Relaxed structures: BaGa4O7

Biaxial strain was applied to BaGa4O7 in the (001) plane. Positive strain is tensile. Indices refer to the conventional cell of the ordered crystal (Pmn21). The atoms and the rest of the lattice relaxed, so that the only stress is the imposed one.

BaGa4O7 (Pmn21), relaxed in PBEsol (VASP):
{"group": "Pmn2_1", "cell": {"a": 13.116, "b": 5.23, "c": 4.972}, "sites": [["Ba", "2a", 0, 0.8327, 0.0115], ["Ga", "4b", 0.117, 0.3237, 0.5198], ["Ga", "4b", 0.2487, 0.813, 0.5324], ["O", "2a", 0, 0.1743, 0.6363], ["O", "4b", 0.1254, 0.2739, 0.1537], ["O", "4b", 0.127, 0.6632, 0.6074], ["O", "4b", 0.2329, 0.153, 0.6584]]}

BaGa4O7 (Pmn21), -1% biaxial strain in the (001) plane, relaxed in HSE06 (VASP):
{"group": "Pmn2_1", "cell": {"a": 13.132, "b": 5.252, "c": 5.068}, "sites": [["Ba", "2a", 0, 0.833, 0.9924], ["Ga", "4b", 0.1177, 0.3232, 0.5176], ["Ga", "4b", 0.2497, 0.8163, 0.5307], ["O", "2a", 0, 0.1865, 0.6378], ["O", "4b", 0.127, 0.2687, 0.162], ["O", "4b", 0.1305, 0.6588, 0.6038], ["O", "4b", 0.2293, 0.1474, 0.6666]]}

BaGa4O7 (Pmn21), -1% biaxial strain in the (001) plane, relaxed in PBEsol (VASP):
{"group": "Pmn2_1", "cell": {"a": 12.986, "b": 5.178, "c": 5.002}, "sites": [["Ba", "2a", 0, 0.8171, 0.0122], ["Ga", "4b", 0.1168, 0.3209, 0.5188], ["Ga", "4b", 0.2499, 0.8111, 0.5309], ["O", "2a", 0, 0.1686, 0.6395], ["O", "4b", 0.1238, 0.2796, 0.1534], ["O", "4b", 0.1268, 0.6628, 0.6087], ["O", "4b", 0.2347, 0.154, 0.6581]]}

BaGa4O7 (Pmn21), -1% biaxial strain in the (001) plane, relaxed in r2SCAN (VASP):
{"group": "Pmn2_1", "cell": {"a": 13.004, "b": 5.189, "c": 5.021}, "sites": [["Ba", "2a", 0, 0.8082, 0.0173], ["Ga", "4b", 0.1169, 0.3188, 0.5189], ["Ga", "4b", 0.2499, 0.1895, 0.0292], ["O", "2a", 0, 0.1672, 0.6383], ["O", "4b", 0.1245, 0.2827, 0.1544], ["O", "4b", 0.1276, 0.6602, 0.6069], ["O", "4b", 0.2343, 0.1513, 0.6585]]}

BaGa4O7 (Pmn21), -0.5% biaxial strain in the (001) plane, relaxed in HSE06 (VASP):
{"group": "Pmn2_1", "cell": {"a": 13.198, "b": 5.278, "c": 5.061}, "sites": [["Ba", "2a", 0, 0.8401, 0.9903], ["Ga", "4b", 0.1179, 0.3244, 0.5178], ["Ga", "4b", 0.2493, 0.8174, 0.5313], ["O", "2a", 0, 0.1903, 0.6368], ["O", "4b", 0.1277, 0.2656, 0.1627], ["O", "4b", 0.1309, 0.6586, 0.6029], ["O", "4b", 0.2282, 0.1466, 0.6674]]}

BaGa4O7 (Pmn21), -0.5% biaxial strain in the (001) plane, relaxed in PBEsol (VASP):
{"group": "Pmn2_1", "cell": {"a": 13.052, "b": 5.204, "c": 4.986}, "sites": [["Ba", "2a", 0, 0.8248, 0.012], ["Ga", "4b", 0.1169, 0.3222, 0.5193], ["Ga", "4b", 0.2493, 0.812, 0.5317], ["O", "2a", 0, 0.1711, 0.6377], ["O", "4b", 0.1246, 0.277, 0.1535], ["O", "4b", 0.1269, 0.6629, 0.6081], ["O", "4b", 0.2338, 0.1535, 0.6582]]}

BaGa4O7 (Pmn21), -0.5% biaxial strain in the (001) plane, relaxed in r2SCAN (VASP):
{"group": "Pmn2_1", "cell": {"a": 13.069, "b": 5.215, "c": 5.001}, "sites": [["Ba", "2a", 0, 0.8154, 0.0175], ["Ga", "4b", 0.1169, 0.3203, 0.5196], ["Ga", "4b", 0.2495, 0.8113, 0.5302], ["O", "2a", 0, 0.1696, 0.6366], ["O", "4b", 0.1253, 0.2805, 0.1542], ["O", "4b", 0.1275, 0.6607, 0.6061], ["O", "4b", 0.2334, 0.151, 0.6585]]}

BaGa4O7 (Pmn21), +0.5% biaxial strain in the (001) plane, relaxed in HSE06 (VASP):
{"group": "Pmn2_1", "cell": {"a": 13.331, "b": 5.331, "c": 5.048}, "sites": [["Ba", "2a", 0, 0.8549, 0.9868], ["Ga", "4b", 0.1182, 0.3267, 0.5182], ["Ga", "4b", 0.2487, 0.8192, 0.5322], ["O", "2a", 0, 0.1982, 0.6349], ["O", "4b", 0.1291, 0.2594, 0.1642], ["O", "4b", 0.1319, 0.6581, 0.6013], ["O", "4b", 0.226, 0.1446, 0.6689]]}

BaGa4O7 (Pmn21), +0.5% biaxial strain in the (001) plane, relaxed in PBEsol (VASP):
{"group": "Pmn2_1", "cell": {"a": 13.183, "b": 5.257, "c": 4.962}, "sites": [["Ba", "2a", 0, 0.8394, 0.0099], ["Ga", "4b", 0.1171, 0.3249, 0.5202], ["Ga", "4b", 0.2483, 0.814, 0.5331], ["O", "2a", 0, 0.1782, 0.6353], ["O", "4b", 0.1262, 0.2709, 0.1542], ["O", "4b", 0.1273, 0.6631, 0.6067], ["O", "4b", 0.2319, 0.1523, 0.6589]]}

BaGa4O7 (Pmn21), +0.5% biaxial strain in the (001) plane, relaxed in r2SCAN (VASP):
{"group": "Pmn2_1", "cell": {"a": 13.201, "b": 5.268, "c": 4.969}, "sites": [["Ba", "2a", 0, 0.8282, 0.0166], ["Ga", "4b", 0.117, 0.3221, 0.5207], ["Ga", "4b", 0.2484, 0.8126, 0.5321], ["O", "2a", 0, 0.1742, 0.6333], ["O", "4b", 0.1268, 0.2759, 0.154], ["O", "4b", 0.1278, 0.6602, 0.6049], ["O", "4b", 0.2316, 0.1495, 0.659]]}

BaGa4O7 (Pmn21), +1% biaxial strain in the (001) plane, relaxed in HSE06 (VASP):
{"group": "Pmn2_1", "cell": {"a": 13.397, "b": 5.358, "c": 5.035}, "sites": [["Ba", "2a", 0, 0.8619, 0.9869], ["Ga", "4b", 0.1183, 0.3271, 0.5185], ["Ga", "4b", 0.2484, 0.8194, 0.5328], ["O", "2a", 0, 0.1998, 0.6323], ["O", "4b", 0.1297, 0.2568, 0.1647], ["O", "4b", 0.1324, 0.6571, 0.6006], ["O", "4b", 0.2249, 0.1432, 0.6695]]}

BaGa4O7 (Pmn21), +1% biaxial strain in the (001) plane, relaxed in PBEsol (VASP):
{"group": "Pmn2_1", "cell": {"a": 13.249, "b": 5.283, "c": 4.95}, "sites": [["Ba", "2a", 0, 0.8464, 0.0088], ["Ga", "4b", 0.1173, 0.3264, 0.5206], ["Ga", "4b", 0.2479, 0.8151, 0.5337], ["O", "2a", 0, 0.1822, 0.6344], ["O", "4b", 0.127, 0.2682, 0.1546], ["O", "4b", 0.1276, 0.6633, 0.606], ["O", "4b", 0.231, 0.1518, 0.6593]]}

BaGa4O7 (Pmn21), +1% biaxial strain in the (001) plane, relaxed in r2SCAN (VASP):
{"group": "Pmn2_1", "cell": {"a": 13.266, "b": 5.294, "c": 4.957}, "sites": [["Ba", "2a", 0, 0.8357, 0.0155], ["Ga", "4b", 0.1172, 0.3241, 0.5211], ["Ga", "4b", 0.248, 0.814, 0.5328], ["O", "2a", 0, 0.1783, 0.6323], ["O", "4b", 0.1276, 0.2733, 0.1544], ["O", "4b", 0.128, 0.6609, 0.6042], ["O", "4b", 0.2307, 0.1492, 0.6593]]}

BaGa4O7 (Pmn21), +1% biaxial strain in the (001) plane, other dimensions held, relaxed in HSE06 (VASP):
{"group": "Pmn2_1", "cell": {"a": 13.397, "b": 5.358, "c": 5.053}, "sites": [["Ba", "2a", 0, 0.8609, 0.983], ["Ga", "4b", 0.1184, 0.3275, 0.5181], ["Ga", "4b", 0.2485, 0.8202, 0.5326], ["O", "2a", 0, 0.2025, 0.6339], ["O", "4b", 0.1297, 0.2558, 0.1656], ["O", "4b", 0.1327, 0.6574, 0.6004], ["O", "4b", 0.2246, 0.1431, 0.6705]]}

BaGa4O7 (Pmn21), +1% biaxial strain in the (001) plane, other dimensions held, relaxed in PBEsol (VASP):
{"group": "Pmn2_1", "cell": {"a": 13.249, "b": 5.283, "c": 4.973}, "sites": [["Ba", "2a", 0, 0.8465, 0.0056], ["Ga", "4b", 0.1174, 0.326, 0.5199], ["Ga", "4b", 0.248, 0.8152, 0.5335], ["O", "2a", 0, 0.1825, 0.6341], ["O", "4b", 0.127, 0.2675, 0.1557], ["O", "4b", 0.1279, 0.6626, 0.606], ["O", "4b", 0.2305, 0.151, 0.6608]]}

BaGa4O7 (Pmn21), +1% biaxial strain in the (001) plane, other dimensions held, relaxed in r2SCAN (VASP):
{"group": "Pmn2_1", "cell": {"a": 13.266, "b": 5.294, "c": 4.983}, "sites": [["Ba", "2a", 0, 0.8362, 0.0111], ["Ga", "4b", 0.1173, 0.3245, 0.5203], ["Ga", "4b", 0.2482, 0.8149, 0.5324], ["O", "2a", 0, 0.181, 0.6334], ["O", "4b", 0.1276, 0.2719, 0.1559], ["O", "4b", 0.1285, 0.6609, 0.604], ["O", "4b", 0.2302, 0.149, 0.6608]]}
